Relaxed structures: Ni4CuSn

In Ni4CuSn, every Cu atom was replaced by Co, Ag or Au. Each began in the structure of Ni4CuSn, and the atoms and the lattice relaxed within its symmetry.

Ni4AuSn (C2/m), held on the lattice of Ni4CuSn, relaxed in PBEsol (VASP):
{"group": "C2/m", "cell": {"a": 8.072, "b": 3.587, "c": 5.215, "beta": 108.37}, "sites": [["Au", "2a", 0, 0, 0], ["Ni", "4i", 0.1713, 0.5, 0.8354], ["Ni", "4i", 0.1714, 0.5, 0.3339], ["Sn", "2c", 0, 0, 0.5]]}
